Relaxed structures: InGaSTe

In InGaSTe at 4.5 GPa, every In atom was replaced by Na or Ag. Each began in the structure of InGaSTe, and the atoms and the lattice relaxed at 4.5 GPa within its symmetry.

InGaSTe (Ima2), at 4.5 GPa, relaxed in HSE06 (our DFT code) (doubtful: two programs disagree under PBEsol):
{"group": "Ima2", "cell": {"a": 6.631, "b": 7.569, "c": 7.678}, "sites": [["Ga", "4a", 0, 0, 0.2588], ["In", "4a", 0, 0, 0.7665], ["S", "4b", 0.25, 0.6819, 0.4242], ["Te", "4b", 0.25, 0.1971, 0.5505]]}

InGaSTe (Ima2), at 4.5 GPa, relaxed in LAK (VASP):
{"group": "Ima2", "cell": {"a": 6.771, "b": 7.828, "c": 7.931}, "sites": [["Ga", "4a", 0, 0, 0.2674], ["In", "4a", 0, 0, 0.762], ["S", "4b", 0.25, 0.6733, 0.4172], ["Te", "4b", 0.25, 0.1945, 0.5533]]}

NaGaSTe (Ima2), at 4.5 GPa, relaxed in HSE06 (our DFT code) (doubtful: two programs disagree under PBEsol):
{"group": "Ima2", "cell": {"a": 6.285, "b": 7.64, "c": 7.378}, "sites": [["Ga", "4a", 0, 0, 0.2711], ["Na", "4a", 0, 0, 0.7366], ["S", "4b", 0.25, 0.6586, 0.9293], ["Te", "4b", 0.25, 0.1791, 0.063]]}

NaGaSTe (Ima2), at 4.5 GPa, relaxed in PBEsol (our DFT code) (doubtful: two programs disagree under PBEsol):
{"group": "Ima2", "cell": {"a": 6.229, "b": 7.489, "c": 7.33}, "sites": [["Ga", "4a", 0, 0, 0.272], ["Na", "4a", 0, 0, 0.7375], ["S", "4b", 0.25, 0.6659, 0.9305], ["Te", "4b", 0.25, 0.1825, 0.06]]}

NaGaSTe (Ima2), at 4.5 GPa, relaxed in r2SCAN (our DFT code) (doubtful: two programs disagree under PBEsol):
{"group": "Ima2", "cell": {"a": 6.289, "b": 7.657, "c": 7.38}, "sites": [["Ga", "4a", 0, 0, 0.2711], ["Na", "4a", 0, 0, 0.7359], ["S", "4b", 0.25, 0.6583, 0.9296], ["Te", "4b", 0.25, 0.1785, 0.0634]]}

NaGaSTe (Ima2), at 4.5 GPa, relaxed in LAK (VASP):
{"group": "Ima2", "cell": {"a": 6.354, "b": 7.967, "c": 7.344}, "sites": [["Ga", "4a", 0, 0, 0.2717], ["Na", "4a", 0, 0, 0.7295], ["S", "4b", 0.25, 0.6479, 0.9374], ["Te", "4b", 0.25, 0.1728, 0.0614]]}

AgGaSTe (Ima2), at 4.5 GPa, relaxed in HSE06 (our DFT code) (doubtful: two programs disagree under PBEsol):
{"group": "Ima2", "cell": {"a": 6.039, "b": 6.502, "c": 8.968}, "sites": [["Ag", "4a", 0, 0, 0.2262], ["Ga", "4a", 0, 0, 0.7484], ["S", "4b", 0.25, 0.1843, 0.6094], ["Te", "4b", 0.25, 0.7308, 0.4159]]}

AgGaSTe (Ima2), at 4.5 GPa, relaxed in PBEsol (our DFT code) (doubtful: two programs disagree under PBEsol):
{"group": "Ima2", "cell": {"a": 5.918, "b": 6.289, "c": 8.955}, "sites": [["Ag", "4a", 0, 0, 0.2244], ["Ga", "4a", 0, 0, 0.7503], ["S", "4b", 0.25, 0.1902, 0.6035], ["Te", "4b", 0.25, 0.7388, 0.4218]]}

AgGaSTe (Ima2), at 4.5 GPa, relaxed in r2SCAN (our DFT code) (doubtful: two programs disagree under PBEsol):
{"group": "Ima2", "cell": {"a": 6.015, "b": 6.52, "c": 8.975}, "sites": [["Ag", "4a", 0, 0, 0.2241], ["Ga", "4a", 0, 0, 0.7497], ["S", "4b", 0.25, 0.1844, 0.6102], ["Te", "4b", 0.25, 0.7322, 0.4161]]}

AgGaSTe (Ima2), at 4.5 GPa, relaxed in LAK (VASP):
{"group": "Ima2", "cell": {"a": 6.108, "b": 6.69, "c": 9.242}, "sites": [["Ag", "4a", 0, 0, 0.2246], ["Ga", "4a", 0, 0, 0.7499], ["S", "4b", 0.25, 0.1781, 0.6142], ["Te", "4b", 0.25, 0.7302, 0.4112]]}
